Relaxed structures: TaNb3VN5

In TaNb3VN5 at 4 GPa, every V atom was replaced by Ti or Cr. Each began in the structure of TaNb3VN5, and the atoms and the lattice relaxed at 4 GPa within its symmetry.

TaNb3VN5 (R3m), at 4 GPa, relaxed in PBEsol (Quantum ESPRESSO):
{"group": "R3m", "cell": {"a": 3.047, "c": 37.232}, "sites": [["N", "3a", 0, 0, 0.0038], ["N", "3a", 0, 0, 0.1989], ["N", "3a", 0, 0, 0.3964], ["N", "3a", 0, 0, 0.6022], ["N", "3a", 0, 0, 0.799], ["Nb", "3a", 0, 0, 0.0973], ["Nb", "3a", 0, 0, 0.3032], ["Nb", "3a", 0, 0, 0.9011], ["Ta", "3a", 0, 0, 0.4988], ["V", "3a", 0, 0, 0.6993]]}

TaNb3TiN5 (R3m), at 4 GPa, relaxed in PBEsol (Quantum ESPRESSO):
{"group": "R3m", "cell": {"a": 3.053, "c": 37.689}, "sites": [["N", "3a", 0, 0, 0.0025], ["N", "3a", 0, 0, 0.1991], ["N", "3a", 0, 0, 0.3976], ["N", "3a", 0, 0, 0.6006], ["N", "3a", 0, 0, 0.8003], ["Nb", "3a", 0, 0, 0.0985], ["Nb", "3a", 0, 0, 0.3018], ["Nb", "3a", 0, 0, 0.9001], ["Ta", "3a", 0, 0, 0.4999], ["Ti", "3a", 0, 0, 0.6997]]}

TaNb3CrN5 (R3m), at 4 GPa, spin-polarized, relaxed in PBEsol (Quantum ESPRESSO):
{"group": "R3m", "cell": {"a": 3.063, "c": 36.741}, "sites": [["Cr", "3a", 0, 0, 0.3009], ["N", "3a", 0, 0, 0.2015], ["N", "3a", 0, 0, 0.3974], ["N", "3a", 0, 0, 0.6043], ["N", "3a", 0, 0, 0.8011], ["N", "3a", 0, 0, 0.9953], ["Nb", "3a", 0, 0, 0.0985], ["Nb", "3a", 0, 0, 0.6967], ["Nb", "3a", 0, 0, 0.9028], ["Ta", "3a", 0, 0, 0.5017]]}
